Relaxed structures: GaSe

Sheets with different numbers of (0001) layers were taken from layered GaSe, stacked as in the bulk. Each sheet stands free in vacuum, and its atoms and in-plane lattice relaxed.

A sheet of GaSe (P63mc), 1 layer, relaxed in PBE+D3(BJ) (GPAW):
4
Lattice="3.776 0 0 -1.888 3.2702 0 0 0 17.821" pbc="T T F"
Se 1.888 1.09 6.493
Ga 0 0 7.683
Ga 0 0 10.137
Se 1.888 1.09 11.328

A sheet of GaSe (P63mc), 2 layers, relaxed in PBE+D3(BJ) (GPAW):
8
Lattice="3.7775 0 0 -1.8888 3.2714 0 0 0 25.7584" pbc="T T F"
Se 1.889 1.09 6.482
Ga 0 0 7.672
Ga 0 0 10.125
Se 1.889 1.09 11.312
Se 0 0 14.448
Ga 0 2.181 15.633
Ga 0 2.181 18.086
Se 0 0 19.276

A sheet of GaSe (P63mc), 4 layers, relaxed in PBE+D3(BJ) (GPAW):
16
Lattice="3.7782 0 0 -1.8891 3.272 0 0 0 41.6745" pbc="T T F"
Se 1.889 1.091 6.489
Ga 0 0 7.678
Ga 0 0 10.131
Se 1.889 1.091 11.317
Se 0 0 14.441
Ga 0 2.181 15.625
Ga 0 2.181 18.076
Se 0 0 19.261
Se 0 2.181 22.414
Ga 0 0 23.599
Ga 0 0 26.05
Se 0 2.181 27.235
Se 0 0 30.357
Ga 1.889 1.091 31.542
Ga 1.889 1.091 33.995
Se 0 0 35.184
